Relaxed structures: CoNiGeSi

Superlattices of CoNiGeSi and PdNiGeSi were built with (010) interfaces. Each has n planes of Co and then n of Pd, and n was varied. Indices refer to the conventional cell of the ordered crystal (Pmm2). On the tetragonal axes of the simpler crystal in which Si and Ge aren't told apart, (010) is of the type {100}. Each stands free: its atoms and lattice relaxed, so the two kinds of layer share one in-plane lattice. The two pure crystals are given unstrained, in the same structure.

CoPdNi2Ge2Si2 (Pmm2), 1 + 1 superlattice, relaxed in PBEsol (VASP):
{"group": "Pmm2", "cell": {"a": 3.177, "b": 6.578, "c": 4.83}, "sites": [["Co", "1b", 0, 0.5, 0.3418], ["Ge", "2h", 0.5, 0.2701, 0.1573], ["Ni", "2h", 0.5, 0.2545, 0.666], ["Pd", "1a", 0, 0, 0.3492], ["Si", "1a", 0, 0, 0.8385], ["Si", "1b", 0, 0.5, 0.8238]]}

CoPdNi2Ge2Si2 (Pmm2), 2 + 2 superlattice, relaxed in r2SCAN (VASP):
{"group": "Pmm2", "cell": {"a": 3.285, "b": 12.875, "c": 4.827}, "sites": [["Co", "2g", 0, 0.3828, 0.3412], ["Ge", "1c", 0.5, 0, 0.1488], ["Ge", "1d", 0.5, 0.5, 0.1621], ["Ge", "2h", 0.5, 0.2697, 0.159], ["Ni", "1c", 0.5, 0, 0.6656], ["Ni", "1d", 0.5, 0.5, 0.6652], ["Ni", "2h", 0.5, 0.2585, 0.6682], ["Pd", "2g", 0, 0.131, 0.3472], ["Si", "2g", 0, 0.1315, 0.8353], ["Si", "2g", 0, 0.3813, 0.8282]]}

CoPdNi2Ge2Si2 (Pmm2), 2 + 2 superlattice, relaxed in PBEsol (VASP):
{"group": "Pmm2", "cell": {"a": 3.268, "b": 12.785, "c": 4.835}, "sites": [["Co", "2g", 0, 0.3827, 0.3418], ["Ge", "1c", 0.5, 0, 0.1495], ["Ge", "1d", 0.5, 0.5, 0.1614], ["Ge", "2h", 0.5, 0.2685, 0.159], ["Ni", "1c", 0.5, 0, 0.6649], ["Ni", "1d", 0.5, 0.5, 0.6642], ["Ni", "2h", 0.5, 0.2577, 0.667], ["Pd", "2g", 0, 0.1309, 0.349], ["Si", "2g", 0, 0.1311, 0.8359], ["Si", "2g", 0, 0.3807, 0.8271]]}

PdNiGeSi (Pmm2), relaxed in r2SCAN (VASP) (doubtful):
{"group": "Pmm2", "cell": {"a": 3.284, "b": 3.347, "c": 4.956}, "sites": [["Ge", "1d", 0.5, 0.5, 0.1476], ["Ni", "1d", 0.5, 0.5, 0.672], ["Pd", "1a", 0, 0, 0.3495], ["Si", "1a", 0, 0, 0.8309]]}

PdNiGeSi (Pmm2), relaxed in PBEsol (VASP):
{"group": "Pmm2", "cell": {"a": 3.247, "b": 3.325, "c": 4.969}, "sites": [["Ge", "1d", 0.5, 0.5, 0.1473], ["Ni", "1d", 0.5, 0.5, 0.6706], ["Pd", "1a", 0, 0, 0.3514], ["Si", "1a", 0, 0, 0.8307]]}
